Relaxed structures: TaWMo2

One point defect at a time was put into TaWMo2: Mo vacancy; Ta vacancy; W vacancy. The perfect cell has 32 atoms. Its lattice was held, and the atoms relaxed.

TaWMo2 (P4/mmm), relaxed in r2SCAN:
{"group": "P4/mmm", "cell": {"a": 3.186, "c": 6.382}, "sites": [["Mo", "2h", 0.5, 0.5, 0.2552], ["Ta", "1a", 0, 0, 0], ["W", "1b", 0, 0, 0.5]]}

TaWMo2 (P4/mmm), relaxed in PBEsol:
{"group": "P4/mmm", "cell": {"a": 3.166, "c": 6.348}, "sites": [["Mo", "2h", 0.5, 0.5, 0.2547], ["Ta", "1a", 0, 0, 0], ["W", "1b", 0, 0, 0.5]]}

TaWMo2 (P4/mmm), relaxed in r2SCAN+SOC:
{"group": "P4/mmm", "cell": {"a": 3.185, "c": 6.386}, "sites": [["Mo", "2h", 0.5, 0.5, 0.2552], ["Ta", "1a", 0, 0, 0], ["W", "1b", 0, 0, 0.5]]}

A neutral Mo vacancy in TaWMo2 (P4/mmm), 32-atom cell, relaxed in r2SCAN:
{"group": "I4mm", "cell": {"a": 9.011, "c": 12.764}, "sites": [["Mo", "2a", 0, 0, 0.369], ["Mo", "2a", 0, 0, 0.6265], ["Mo", "2a", 0, 0, 0.8704], ["Mo", "4b", 0, 0.5, 0.1272], ["Mo", "4b", 0, 0.5, 0.3716], ["Mo", "8c", 0.2494, 0.2494, 0.1285], ["Mo", "8c", 0.2497, 0.2497, 0.8729], ["Ta", "8d", 0, 0.2449, 0.0026], ["Ta", "8d", 0, 0.2515, 0.4992], ["W", "8d", 0, 0.2479, 0.2489], ["W", "8d", 0, 0.2506, 0.7503]]}

A neutral Mo vacancy in TaWMo2 (P4/mmm), 32-atom cell, relaxed in PBEsol:
{"group": "I4mm", "cell": {"a": 8.954, "c": 12.696}, "sites": [["Mo", "2a", 0, 0, 0.3695], ["Mo", "2a", 0, 0, 0.6263], ["Mo", "2a", 0, 0, 0.8705], ["Mo", "4b", 0, 0.5, 0.127], ["Mo", "4b", 0, 0.5, 0.3718], ["Mo", "8c", 0.2496, 0.2496, 0.1281], ["Mo", "8c", 0.2497, 0.2497, 0.8731], ["Ta", "8d", 0, 0.2449, 0.0027], ["Ta", "8d", 0, 0.2514, 0.4992], ["W", "8d", 0, 0.2478, 0.2489], ["W", "8d", 0, 0.2505, 0.7502]]}

A neutral Mo vacancy in TaWMo2 (P4/mmm), 32-atom cell, relaxed in r2SCAN+SOC:
{"group": "I4mm", "cell": {"a": 9.008, "c": 12.772}, "sites": [["Mo", "2a", 0, 0, 0.3692], ["Mo", "2a", 0, 0, 0.6266], ["Mo", "2a", 0, 0, 0.8704], ["Mo", "4b", 0, 0.5, 0.1271], ["Mo", "4b", 0, 0.5, 0.3716], ["Mo", "8c", 0.2495, 0.2495, 0.1284], ["Mo", "8c", 0.2497, 0.2497, 0.8729], ["Ta", "8d", 0, 0.2448, 0.0027], ["Ta", "8d", 0, 0.2515, 0.4992], ["W", "8d", 0, 0.2477, 0.2488], ["W", "8d", 0, 0.2507, 0.7503]]}

A neutral Ta vacancy in TaWMo2 (P4/mmm), 32-atom cell, relaxed in r2SCAN:
{"group": "I4/mmm", "cell": {"a": 9.011, "c": 12.764}, "sites": [["Mo", "16n", 0, 0.2466, 0.127], ["Mo", "16n", 0, 0.2505, 0.3723], ["Ta", "2b", 0, 0, 0.5], ["Ta", "4c", 0, 0.5, 0], ["Ta", "8h", 0.249, 0.249, 0], ["W", "4d", 0, 0.5, 0.25], ["W", "4e", 0, 0, 0.2494], ["W", "8f", 0.25, 0.25, 0.25]]}

A neutral Ta vacancy in TaWMo2 (P4/mmm), 32-atom cell, relaxed in PBEsol:
{"group": "I4/mmm", "cell": {"a": 8.954, "c": 12.696}, "sites": [["Mo", "16n", 0, 0.2468, 0.1269], ["Mo", "16n", 0, 0.2503, 0.3727], ["Ta", "2b", 0, 0, 0.5], ["Ta", "4c", 0, 0.5, 0], ["Ta", "8h", 0.2486, 0.2486, 0], ["W", "4d", 0, 0.5, 0.25], ["W", "4e", 0, 0, 0.2494], ["W", "8f", 0.25, 0.25, 0.25]]}

A neutral Ta vacancy in TaWMo2 (P4/mmm), 32-atom cell, relaxed in r2SCAN+SOC:
{"group": "I4/mmm", "cell": {"a": 9.008, "c": 12.772}, "sites": [["Mo", "16n", 0, 0.2466, 0.127], ["Mo", "16n", 0, 0.2505, 0.3724], ["Ta", "2b", 0, 0, 0.5], ["Ta", "4c", 0, 0.5, 0], ["Ta", "8h", 0.249, 0.249, 0], ["W", "4d", 0, 0.5, 0.25], ["W", "4e", 0, 0, 0.2495], ["W", "8f", 0.25, 0.25, 0.25]]}

A neutral W vacancy in TaWMo2 (P4/mmm), 32-atom cell, relaxed in r2SCAN:
{"group": "I4/mmm", "cell": {"a": 9.011, "c": 12.764}, "sites": [["Mo", "16n", 0, 0.2479, 0.1205], ["Mo", "16n", 0, 0.2505, 0.3772], ["Ta", "4d", 0, 0.5, 0.25], ["Ta", "4e", 0, 0, 0.2498], ["Ta", "8f", 0.25, 0.25, 0.25], ["W", "2b", 0, 0, 0.5], ["W", "4c", 0, 0.5, 0], ["W", "8h", 0.2498, 0.2498, 0]]}

A neutral W vacancy in TaWMo2 (P4/mmm), 32-atom cell, relaxed in PBEsol:
{"group": "I4/mmm", "cell": {"a": 8.954, "c": 12.696}, "sites": [["Mo", "16n", 0, 0.2479, 0.1207], ["Mo", "16n", 0, 0.2503, 0.3771], ["Ta", "4d", 0, 0.5, 0.25], ["Ta", "4e", 0, 0, 0.2495], ["Ta", "8f", 0.25, 0.25, 0.25], ["W", "2b", 0, 0, 0.5], ["W", "4c", 0, 0.5, 0], ["W", "8h", 0.2498, 0.2498, 0]]}

A neutral W vacancy in TaWMo2 (P4/mmm), 32-atom cell, relaxed in r2SCAN+SOC:
{"group": "I4/mmm", "cell": {"a": 9.008, "c": 12.772}, "sites": [["Mo", "16n", 0, 0.2478, 0.1205], ["Mo", "16n", 0, 0.2505, 0.3773], ["Ta", "4d", 0, 0.5, 0.25], ["Ta", "4e", 0, 0, 0.25], ["Ta", "8f", 0.25, 0.25, 0.25], ["W", "2b", 0, 0, 0.5], ["W", "4c", 0, 0.5, 0], ["W", "8h", 0.2499, 0.2499, 0]]}
